Relaxed structures: Pd5Sn

Films of Pd5Sn were cut with (010) or (100) faces. Each has the bulk's composition, and bare surfaces. The in-plane lattice was held at the bulk's, and all atoms relaxed.

The (010) surface of Pd5Sn (Cmmm), 11.4 Å film, relaxed in r2SCAN:
12
Lattice="4.0408 0 0 0 4.0637 0 0 0 22.5359" pbc="T T F"
Pd 0 0 6.557
Pd 2.02 2.032 6.556
Sn 2.02 0 8.39
Pd 0 2.032 8.428
Pd 0 0 10.315
Pd 2.02 2.032 10.322
Pd 2.02 0 12.214
Pd 0 2.032 12.221
Pd 0 0 14.108
Sn 2.02 2.032 14.146
Pd 2.02 0 15.98
Pd 0 2.032 15.979

The (010) surface of Pd5Sn (Cmmm), 11.4 Å film, relaxed in PBEsol:
12
Lattice="3.9958 0 0 0 4.0145 0 0 0 22.5359" pbc="T T F"
Pd 0 0 6.546
Pd 1.998 2.007 6.544
Sn 1.998 0 8.388
Pd 0 2.007 8.424
Pd 0 0 10.322
Pd 1.998 2.007 10.325
Pd 1.998 0 12.21
Pd 0 2.007 12.214
Pd 0 0 14.112
Sn 1.998 2.007 14.148
Pd 1.998 0 15.992
Pd 0 2.007 15.99

The (100) surface of Pd5Sn (Cmmm), 8.0 Å film, relaxed in r2SCAN:
24
Lattice="11.4165 0 0 0 4.0408 0 0 0 19.0224" pbc="T T F"
Pd 1.788 0 6.527
Pd 5.708 0 6.498
Pd 9.628 0 6.527
Sn 0 2.02 6.492
Pd 3.755 2.02 6.544
Pd 7.662 2.02 6.544
Sn 5.708 2.02 8.379
Pd 3.761 0 8.474
Pd 7.655 0 8.474
Pd 1.853 2.02 8.53
Pd 9.563 2.02 8.53
Pd 0 0 8.611
Pd 5.708 0 10.412
Pd 1.947 0 10.548
Pd 9.47 0 10.548
Pd 3.855 2.02 10.493
Pd 7.562 2.02 10.493
Sn 0 2.02 10.643
Pd 0 0 12.524
Pd 3.92 0 12.496
Pd 7.497 0 12.496
Pd 1.954 2.02 12.478
Sn 5.708 2.02 12.53
Pd 9.463 2.02 12.478

The (100) surface of Pd5Sn (Cmmm), 8.0 Å film, relaxed in PBEsol:
24
Lattice="11.427 0 0 0 3.9958 0 0 0 19.0224" pbc="T T F"
Pd 5.713 0 6.54
Sn 0 1.998 6.502
Pd 1.818 0 6.567
Pd 9.609 0 6.567
Pd 3.766 1.998 6.577
Pd 7.661 1.998 6.577
Sn 5.713 1.998 8.412
Pd 3.766 0 8.494
Pd 7.661 0 8.494
Pd 1.867 1.998 8.532
Pd 9.56 1.998 8.532
Pd 0 0 8.602
Pd 5.713 0 10.42
Pd 1.948 0 10.528
Pd 9.479 0 10.528
Pd 3.846 1.998 10.49
Pd 7.581 1.998 10.49
Sn 0 1.998 10.61
Pd 1.948 1.998 12.445
Pd 9.479 1.998 12.445
Pd 0 0 12.482
Pd 3.895 0 12.455
Pd 7.532 0 12.455
Sn 5.713 1.998 12.52
